Relaxed structures: RbFeS2

Films of RbFeS2 with (001) faces were cut to different thicknesses. Each has the bulk's composition, and bare surfaces. The in-plane lattice was held at the bulk's, and all atoms relaxed.

RbFeS2 (C2/c), spin-polarized, relaxed in PBEsol (GPAW):
{"group": "C2/c", "cell": {"a": 7.048, "b": 11.416, "c": 5.131, "beta": 111.22}, "sites": [["Fe", "4e", 0, 0.0003, 0.25], ["Rb", "4e", 0, 0.3564, 0.25], ["S", "8f", 0.1836, 0.1049, 0.0908]]}

The (001) surface of RbFeS2 (C2/c), 4.8 Å film, spin-polarized, relaxed in PBEsol (GPAW):
8
Lattice="6.7065 0.0097 0 -3.0135 5.9913 0 0 0 16.909" pbc="T T F"
S -0.474 1.994 6.689
Rb 2.897 1.429 6.908
S 1.815 4.636 7.6
Fe 6.248 0.229 7.736
Fe 3.184 4.208 9.173
S -2.104 5.782 9.309
Rb -0.172 2.998 10.001
S 3.198 2.434 10.22

The (001) surface of RbFeS2 (C2/c), 7.2 Å film, spin-polarized, relaxed in PBEsol (GPAW):
12
Lattice="6.7065 0.0097 0 -3.0135 5.9913 0 0 0 19.2933" pbc="T T F"
S -0.213 1.685 6.273
Rb 3.088 1.856 6.846
Fe 6.499 0.061 7.53
S 1.731 5.005 7.988
S -1.803 5.67 9.053
Rb -0.343 2.721 9.647
Fe 3.053 4.768 9.647
S 3.073 2.704 10.24
S 2.245 5.84 11.305
Fe 2.101 3.803 11.764
Rb 1.975 0.047 12.447
S 0.64 3.071 13.02

The (001) surface of RbFeS2 (C2/c), 9.5 Å film, spin-polarized, relaxed in PBEsol (GPAW):
16
Lattice="6.7065 0.0097 0 -3.0135 5.9913 0 0 0 21.6776" pbc="T T F"
S -0.342 1.685 6.196
Rb 2.965 2.001 6.783
Fe 6.303 0.138 7.534
S 1.538 5.116 8.049
S -1.893 5.716 8.924
Rb -0.325 2.809 9.54
Fe 2.941 4.921 9.686
S 3.112 2.89 10.252
S 2.337 5.965 11.425
Fe 2.508 3.934 11.991
Rb 2.081 0.045 12.138
S 0.636 3.129 12.754
S 3.912 3.739 13.628
Fe 2.16 2.726 14.143
Rb 5.497 0.862 14.894
S 2.098 1.169 15.481
